Relaxed structures: BaRh2GaAs

In BaRh2GaAs, one Ga atom in 5 was replaced by Al, Sn or Hg. All runs used one cell of 25 atoms, in which the atoms and the lattice relaxed.

BaRh2GaAs (I4mm), relaxed in r2SCAN+SOC:
{"group": "I4mm", "cell": {"a": 4.2, "c": 12.102}, "sites": [["As", "2a", 0, 0, 0.3582], ["Ba", "2a", 0, 0, 0.9989], ["Ga", "2a", 0, 0, 0.6533], ["Rh", "4b", 0, 0.5, 0.2585]]}

BaRh2GaAs (I4mm), relaxed in HSE06:
{"group": "I4mm", "cell": {"a": 4.195, "c": 12.001}, "sites": [["As", "2a", 0, 0, 0.3576], ["Ba", "2a", 0, 0, 0.9983], ["Ga", "2a", 0, 0, 0.6532], ["Rh", "4b", 0, 0.5, 0.2591]]}

BaRh2GaAs (I4mm), relaxed in HSEsol:
{"group": "I4mm", "cell": {"a": 4.155, "c": 11.811}, "sites": [["As", "2a", 0, 0, 0.359], ["Ba", "2a", 0, 0, 0.9988], ["Ga", "2a", 0, 0, 0.6517], ["Rh", "4b", 0, 0.5, 0.259]]}

Al substituting for Ga in BaRh2GaAs (I4mm), 1 in 5, relaxed in r2SCAN:
{"group": "I4", "cell": {"a": 9.402, "c": 12.087}, "sites": [["Al", "2a", 0, 0, 0.2603], ["As", "2a", 0, 0, 0.9605], ["As", "8c", 0.1004, 0.6996, 0.4575], ["Ba", "2a", 0, 0, 0.5977], ["Ba", "8c", 0.1007, 0.6983, 0.0986], ["Ga", "8c", 0.0999, 0.7008, 0.753], ["Rh", "4b", 0, 0.5, 0.3578], ["Rh", "8c", 0.0995, 0.1993, 0.8588], ["Rh", "8c", 0.1001, 0.2005, 0.3577]]}

Al substituting for Ga in BaRh2GaAs (I4mm), 1 in 5, relaxed in PBEsol:
{"group": "I4", "cell": {"a": 9.35, "c": 11.683}, "sites": [["Al", "2a", 0, 0, 0.2536], ["As", "2a", 0, 0, 0.9657], ["As", "8c", 0.1005, 0.6998, 0.4615], ["Ba", "2a", 0, 0, 0.5981], ["Ba", "8c", 0.1008, 0.6978, 0.0993], ["Ga", "8c", 0.0999, 0.7009, 0.7479], ["Rh", "4b", 0, 0.5, 0.358], ["Rh", "8c", 0.0993, 0.1991, 0.8594], ["Rh", "8c", 0.1, 0.2005, 0.3577]]}

Al substituting for Ga in BaRh2GaAs (I4mm), 1 in 5, relaxed in r2SCAN+SOC:
{"group": "I4", "cell": {"a": 9.402, "c": 12.079}, "sites": [["Al", "2a", 0, 0, 0.2601], ["As", "2a", 0, 0, 0.9608], ["As", "8c", 0.1004, 0.6996, 0.4576], ["Ba", "2a", 0, 0, 0.5975], ["Ba", "8c", 0.1007, 0.6982, 0.0986], ["Ga", "8c", 0.0998, 0.7008, 0.7529], ["Rh", "4b", 0, 0.5, 0.3578], ["Rh", "8c", 0.0995, 0.1993, 0.8589], ["Rh", "8c", 0.1001, 0.2005, 0.3577]]}

Al substituting for Ga in BaRh2GaAs (I4mm), 1 in 5, relaxed in HSE06:
{"group": "I4", "cell": {"a": 9.384, "c": 11.989}, "sites": [["Al", "2a", 0, 0, 0.2605], ["As", "2a", 0, 0, 0.9595], ["As", "8c", 0.1004, 0.6996, 0.4572], ["Ba", "2a", 0, 0, 0.5972], ["Ba", "8c", 0.1004, 0.699, 0.0982], ["Ga", "8c", 0.0999, 0.7006, 0.7527], ["Rh", "4b", 0, 0.5, 0.3585], ["Rh", "8c", 0.0997, 0.1995, 0.8592], ["Rh", "8c", 0.1, 0.2002, 0.3584]]}

Al substituting for Ga in BaRh2GaAs (I4mm), 1 in 5, relaxed in HSEsol:
{"group": "I4", "cell": {"a": 9.303, "c": 11.785}, "sites": [["Al", "2a", 0, 0, 0.2582], ["As", "2a", 0, 0, 0.9616], ["As", "8c", 0.1005, 0.6996, 0.4585], ["Ba", "2a", 0, 0, 0.5974], ["Ba", "8c", 0.1006, 0.6985, 0.0985], ["Ga", "8c", 0.0998, 0.7007, 0.7512], ["Rh", "4b", 0, 0.5, 0.3583], ["Rh", "8c", 0.0996, 0.1993, 0.8593], ["Rh", "8c", 0.1, 0.2004, 0.3583]]}

Sn substituting for Ga in BaRh2GaAs (I4mm), 1 in 5, relaxed in r2SCAN:
{"group": "I4", "cell": {"a": 9.392, "c": 12.341}, "sites": [["As", "2a", 0, 0, 0.9538], ["As", "8c", 0.1008, 0.6991, 0.4591], ["Ba", "2a", 0, 0, 0.5994], ["Ba", "8c", 0.1014, 0.6952, 0.0964], ["Ga", "8c", 0.1002, 0.6993, 0.7551], ["Rh", "4b", 0, 0.5, 0.3593], ["Rh", "8c", 0.1006, 0.2005, 0.858], ["Rh", "8c", 0.101, 0.2023, 0.3621], ["Sn", "2a", 0, 0, 0.2423]]}

Sn substituting for Ga in BaRh2GaAs (I4mm), 1 in 5, relaxed in PBEsol:
{"group": "I4", "cell": {"a": 9.35, "c": 11.89}, "sites": [["As", "2a", 0, 0, 0.9593], ["As", "8c", 0.1008, 0.6996, 0.4628], ["Ba", "2a", 0, 0, 0.6003], ["Ba", "8c", 0.102, 0.6933, 0.0974], ["Ga", "8c", 0.1006, 0.6997, 0.7503], ["Rh", "4b", 0, 0.5, 0.3594], ["Rh", "8c", 0.1002, 0.2003, 0.8589], ["Rh", "8c", 0.1006, 0.2016, 0.3614], ["Sn", "2a", 0, 0, 0.235]]}

Sn substituting for Ga in BaRh2GaAs (I4mm), 1 in 5, relaxed in r2SCAN+SOC:
{"group": "I4", "cell": {"a": 9.395, "c": 12.324}, "sites": [["As", "2a", 0, 0, 0.9538], ["As", "8c", 0.1008, 0.6991, 0.4592], ["Ba", "2a", 0, 0, 0.5994], ["Ba", "8c", 0.1014, 0.6953, 0.0965], ["Ga", "8c", 0.1002, 0.6993, 0.755], ["Rh", "4b", 0, 0.5, 0.3593], ["Rh", "8c", 0.1006, 0.2005, 0.858], ["Rh", "8c", 0.101, 0.2023, 0.3621], ["Sn", "2a", 0, 0, 0.2422]]}

Sn substituting for Ga in BaRh2GaAs (I4mm), 1 in 5, relaxed in HSE06:
{"group": "I4", "cell": {"a": 9.378, "c": 12.218}, "sites": [["As", "2a", 0, 0, 0.9537], ["As", "8c", 0.1003, 0.6997, 0.4588], ["Ba", "2a", 0, 0, 0.599], ["Ba", "8c", 0.1016, 0.6948, 0.0958], ["Ga", "8c", 0.1003, 0.6994, 0.7551], ["Rh", "4b", 0, 0.5, 0.36], ["Rh", "8c", 0.1006, 0.2006, 0.8592], ["Rh", "8c", 0.1007, 0.2014, 0.362], ["Sn", "2a", 0, 0, 0.2408]]}

Sn substituting for Ga in BaRh2GaAs (I4mm), 1 in 5, relaxed in HSEsol:
{"group": "I4", "cell": {"a": 9.298, "c": 11.995}, "sites": [["As", "2a", 0, 0, 0.9562], ["As", "8c", 0.1003, 0.6999, 0.4599], ["Ba", "2a", 0, 0, 0.5996], ["Ba", "8c", 0.102, 0.6937, 0.0964], ["Ga", "8c", 0.1006, 0.6996, 0.7538], ["Rh", "4b", 0, 0.5, 0.3598], ["Rh", "8c", 0.1003, 0.2004, 0.8595], ["Rh", "8c", 0.1004, 0.201, 0.3614], ["Sn", "2a", 0, 0, 0.2377]]}

Hg substituting for Ga in BaRh2GaAs (I4mm), 1 in 5, relaxed in r2SCAN:
{"group": "I4", "cell": {"a": 9.445, "c": 12.073}, "sites": [["As", "2a", 0, 0, 0.9575], ["As", "8c", 0.1004, 0.7, 0.4578], ["Ba", "2a", 0, 0, 0.6003], ["Ba", "8c", 0.1019, 0.695, 0.0985], ["Ga", "8c", 0.1016, 0.6999, 0.7557], ["Hg", "2a", 0, 0, 0.2224], ["Rh", "4b", 0, 0.5, 0.3592], ["Rh", "8c", 0.0986, 0.2001, 0.8595], ["Rh", "8c", 0.1013, 0.2026, 0.3631]]}

Hg substituting for Ga in BaRh2GaAs (I4mm), 1 in 5, relaxed in PBEsol:
{"group": "I4", "cell": {"a": 9.385, "c": 11.693}, "sites": [["As", "2a", 0, 0, 0.9617], ["As", "8c", 0.1006, 0.7001, 0.4618], ["Ba", "2a", 0, 0, 0.601], ["Ba", "8c", 0.1021, 0.6944, 0.0993], ["Ga", "8c", 0.102, 0.6998, 0.7507], ["Hg", "2a", 0, 0, 0.2169], ["Rh", "4b", 0, 0.5, 0.3596], ["Rh", "8c", 0.0986, 0.2001, 0.8598], ["Rh", "8c", 0.1006, 0.2015, 0.3629]]}

Hg substituting for Ga in BaRh2GaAs (I4mm), 1 in 5, relaxed in r2SCAN+SOC:
{"group": "I4", "cell": {"a": 9.447, "c": 12.055}, "sites": [["As", "2a", 0, 0, 0.9578], ["As", "8c", 0.1003, 0.7002, 0.4578], ["Ba", "2a", 0, 0, 0.6003], ["Ba", "8c", 0.1018, 0.6953, 0.0987], ["Ga", "8c", 0.1015, 0.7, 0.7556], ["Hg", "2a", 0, 0, 0.2224], ["Rh", "4b", 0, 0.5, 0.3593], ["Rh", "8c", 0.0987, 0.2, 0.8596], ["Rh", "8c", 0.1012, 0.2023, 0.3627]]}

Hg substituting for Ga in BaRh2GaAs (I4mm), 1 in 5, relaxed in HSE06:
{"group": "I4", "cell": {"a": 9.44, "c": 11.96}, "sites": [["As", "2a", 0, 0, 0.9571], ["As", "8c", 0.1004, 0.7, 0.4569], ["Ba", "2a", 0, 0, 0.5994], ["Ba", "8c", 0.1021, 0.6945, 0.0979], ["Ga", "8c", 0.1018, 0.7, 0.7557], ["Hg", "2a", 0, 0, 0.2215], ["Rh", "4b", 0, 0.5, 0.3599], ["Rh", "8c", 0.0985, 0.2, 0.8604], ["Rh", "8c", 0.1014, 0.2027, 0.3639]]}

Hg substituting for Ga in BaRh2GaAs (I4mm), 1 in 5, relaxed in HSEsol:
{"group": "I4", "cell": {"a": 9.353, "c": 11.751}, "sites": [["As", "2a", 0, 0, 0.9593], ["As", "8c", 0.1005, 0.7001, 0.4582], ["Ba", "2a", 0, 0, 0.5999], ["Ba", "8c", 0.1023, 0.6941, 0.0986], ["Ga", "8c", 0.102, 0.7002, 0.7542], ["Hg", "2a", 0, 0, 0.2189], ["Rh", "4b", 0, 0.5, 0.3598], ["Rh", "8c", 0.0984, 0.1999, 0.8606], ["Rh", "8c", 0.1009, 0.202, 0.3632]]}
